Computed properties of Pt5Ag3 (Cmmm)

This crystal was modelled from Pd5Ag3 (Cmmm) by replacing Pd by Pt.

r2SCAN: meta-GGA DFT (our DFT code), gave the structure
HSE06: hybrid DFT (our DFT code), relaxed for itself
PBEsol: plane-wave DFT (our DFT code), relaxed for itself

Computing times, on virtual CPUs of a shared AMD EPYC server
Method | k-points | One run
r2SCAN (our DFT code) | 7×7×10 | 94 s on 1 CPU
r2SCAN (VASP) | 7×7×10 | not given
PBEsol (our DFT code) | 7×7×10 | 51 s on 1 CPU
MVS (VASP) | 7×7×10 | not given
r2SCAN (our DFT code, second run) | 7×7×10 | 46 s on 1 CPU
HSE06 (our DFT code) | 6×6×8 | 42 s on 8 CPUs
One run is the wall time to compute the 8-atom cell from scratch, at fixed geometry with those k-points, plus any analysis of its bands, orbitals and charges, which differs between methods.

HSE06 tends to make a metal's bands too wide and its moments too large, so a GGA is often nearer to measurement. The density of states is a broadened average over interpolated bands, and can be 20% or more from the value at the Fermi level itself.

The crystal is orthorhombic (Cmmm). Its primitive cell in JSON:
{"lattice_angstrom": [[-4.0742, 0.0, 3.9009], [4.0742, 0.0, 3.9009], [0.0, 3.9971, 0.0]], "species": ["Pt", "Pt", "Pt", "Pt", "Pt", "Ag", "Ag", "Ag"], "fractional": [[0.0, 0.0, 0.0], [0.0, 0.5, 0.0], [0.5, 0.0, 0.0], [0.7633, 0.2367, 0.5], [0.2367, 0.7633, 0.5], [0.5, 0.5, 0.0], [0.2587, 0.2587, 0.5], [0.7413, 0.7413, 0.5]]}

At 0 K, r2SCAN finds no imaginary vibration at the zone centre.

Property | Method and value
Formation energy (eV/atom) | r2SCAN gives 0.013, HSE06 gives 0.020, PBEsol gives 0.044
Volume per atom (Å³) | r2SCAN gives 15.88, HSE06 gives 15.88, PBEsol gives 15.50
Bulk modulus (GPa) | HSE06 gives 188, PBEsol gives 214
Density of states at E_F (states/eV per atom) | r2SCAN gives 0.77, HSE06 gives 0.60, PBEsol gives 0.85
Shear modulus (GPa) | PBEsol gives 60
Debye temperature from elasticity (K) | PBEsol gives 249

It has no band gap in r2SCAN, and the states at the Fermi level are mainly Pt d. It has none in HSE06 either.